Crystal record: LiYMn3O8 (P3m1)

The starting structure is that of LiYMo3O8 (P3m1), with Mo replaced by Mn.

VASP relaxed the atoms and the lattice in PBE+U, with PBE PAW potentials (Li_sv, O, Mn_pv, Y_sv), a 520 eV cutoff, Gaussian smearing of 0.05 eV, U = 3.9 eV on Mn d and 5×5×5 k-points along the computed cell's own vectors. r2SCAN was run once at that geometry, with no U, from the same starting spins. The spins are collinear and spin–orbit coupling is left out, so no moment has an orbital part. An atom's moment is the part within a sphere round it, so the atoms' moments needn't add up to the cell's. In a test, such moments on V to Ni lay typically 0.2 to 0.4 μB from measured ordered moments. In a test, a search of spin orders like the one below ended with antiparallel spins for three in four known antiferromagnets, and with parallel ones for seven in eight ferromagnets.

Computing times, on virtual CPUs of a shared Intel Xeon server
Method | k-points | Work | Runs | Total CPU time
PBE+U (VASP) | 5×5×5 | 1 cell of 13 atoms, relaxed | 6 | 1.8 h
r2SCAN (VASP) | 5×5×5 | 1 cell of 13 atoms, fixed geometry | 1 | 14 min
A total includes any relaxation, mostly from another method's geometry, and further runs for band edges, spin states, other properties or references, whose cells and meshes can differ.

The PBE+U formation energy is against the pure elements, each relaxed by the same method but with no U on Mn. It includes the fitted corrections of Wang et al. (2021) that the Materials Project uses: −0.687 eV for each O and −1.668 eV for each Mn. In a test on known compounds, such values lay typically 0.05 eV per atom from measured enthalpies, and over 0.18 in one case of ten. It doesn't show whether the crystal is stable against other compounds.

Property | Method and value
Net spin moment of the 13-atom cell | PBE+U gives 9.00 μB, r2SCAN gives 9.00 μB
Formation energy | PBE+U gives −2.340 eV/atom
Volume | PBE+U gives 11.10 Å³ per atom

In PBE+U the state given has parallel spins, and a gap at the computed k-points. Its spins started with sizes of 5 μB on Mn. The crystal was first relaxed from a start with parallel spins, and two other patterns of signs were then tried at that geometry. The first state is the one given. The nearest other had antiparallel spins that cancel, and lay 2 meV per atom of Mn above it. So small a difference leaves the true order open. The relaxation kept the symmetry of the atoms and their starting spins. Any distortions of under 0.02 Å were then averaged out.

The crystal is trigonal, P3m1 (No. 156), with a = 5.815 Å, c = 4.929 Å. These and the sites are of the conventional cell, and the computed one has 13 atoms.

Element | Site | Position | Spin moment in PBE+U (μB) | Spin moment in r2SCAN (μB)
Li | 1a | 0, 0, 0.6862 | 0.00 | 0.00
O | 1a | 0, 0, 0.0557 | −0.08 | −0.02
O | 3d | 0.0203, 0.5102, 0.0453 | −0.05 | 0.04
O | 1b | 1/3, 2/3, 0.4520 | −0.13 | −0.04
O | 3d | 0.3086, 0.1543, 0.4714 | −0.05 | 0.00
Mn | 3d | 0.1692, 0.3383, 0.2512 | 3.13 | 2.91
Y | 1c | 2/3, 1/3, 0.7545 | 0.01 | 0.02